Relaxed structures: FePd

In FePd, every Fe atom was replaced by Mn or Ni. Each began in the structure of FePd, and the atoms and the lattice relaxed within its symmetry.

FePd (P63/mmc), spin-polarized, relaxed in PBE (VASP):
{"group": "P6_3/mmc", "cell": {"a": 2.719, "c": 8.694}, "sites": [["Fe", "2c", "1/3", "2/3", 0.25], ["Pd", "2a", 0, 0, 0]]}

MnPd (P63/mmc), spin-polarized, not the ground state, relaxed in PBE (VASP):
{"group": "P6_3/mmc", "cell": {"a": 2.876, "c": 8.548}, "sites": [["Mn", "2c", "1/3", "2/3", 0.25], ["Pd", "2a", 0, 0, 0]]}
